Relaxed structures: TaNbN2

In TaNbN2, every N atom was replaced by C or P. Each began in the structure of TaNbN2, and the atoms and the lattice relaxed within its symmetry.

TaNbN2 (C2/m), unstable to distortion according to a learned potential, relaxed in PBE (VASP):
{"group": "C2/m", "cell": {"a": 10.367, "b": 3.119, "c": 5.453, "beta": 98.91}, "sites": [["N", "2b", 0, 0.5, 0], ["N", "2c", 0, 0, 0.5], ["N", "4i", 0.2432, 0.5, 0.7183], ["Nb", "4i", 0.1358, 0, 0.8881], ["Ta", "4i", 0.1204, 0.5, 0.3421]]}

TaNbN2 (C2/m), unstable to distortion according to a learned potential, relaxed in LDA (SIESTA):
{"group": "C2/m", "cell": {"a": 10.228, "b": 3.082, "c": 5.364, "beta": 99.06}, "sites": [["N", "2b", 0, 0.5, 0], ["N", "2c", 0, 0, 0.5], ["N", "4i", 0.244, 0.5, 0.7194], ["Nb", "4i", 0.1348, 0, 0.8875], ["Ta", "4i", 0.1204, 0.5, 0.3448]]}

TaNbC2 (C2/m), relaxed in PBE (VASP):
{"group": "C2/m", "cell": {"a": 10.507, "b": 3.168, "c": 5.491, "beta": 100.04}, "sites": [["C", "2b", 0, 0.5, 0], ["C", "2c", 0, 0, 0.5], ["C", "4i", 0.2493, 0, 0.2535], ["Nb", "4i", 0.1266, 0, 0.8767], ["Ta", "4i", 0.1243, 0.5, 0.374]]}

TaNbC2 (C2/m), relaxed in LDA (SIESTA):
{"group": "C2/m", "cell": {"a": 10.384, "b": 3.131, "c": 5.427, "beta": 100.04}, "sites": [["C", "2b", 0, 0.5, 0], ["C", "2c", 0, 0, 0.5], ["C", "4i", 0.249, 0, 0.2546], ["Nb", "4i", 0.1265, 0, 0.8763], ["Ta", "4i", 0.1243, 0.5, 0.3741]]}

TaNbP2 (C2/m), unstable to distortion according to a learned potential, relaxed in LDA (SIESTA):
{"group": "C2/m", "cell": {"a": 11.8, "b": 3.46, "c": 6.244, "beta": 96.84}, "sites": [["Nb", "4i", 0.1423, 0, 0.9082], ["P", "2b", 0, 0.5, 0], ["P", "2c", 0, 0, 0.5], ["P", "4i", 0.2376, 0.5, 0.712], ["Ta", "4i", 0.1191, 0.5, 0.3278]]}

TaNbC2 (C2/m), held on the lattice of TaNbN2, relaxed in PBE (VASP):
{"group": "C2/m", "cell": {"a": 10.366, "b": 3.12, "c": 5.452, "beta": 98.89}, "sites": [["C", "2b", 0, 0.5, 0], ["C", "2c", 0, 0, 0.5], ["C", "4i", 0.2498, 0, 0.2538], ["Nb", "4i", 0.1266, 0, 0.8778], ["Ta", "4i", 0.1242, 0.5, 0.3738]]}

TaNbC2 (C2/m), held on the lattice of TaNbN2, relaxed in LDA (SIESTA):
{"group": "C2/m", "cell": {"a": 10.231, "b": 3.081, "c": 5.365, "beta": 99.07}, "sites": [["C", "2b", 0, 0.5, 0], ["C", "2c", 0, 0, 0.5], ["C", "4i", 0.2494, 0, 0.2545], ["Nb", "4i", 0.1264, 0, 0.8769], ["Ta", "4i", 0.1242, 0.5, 0.374]]}
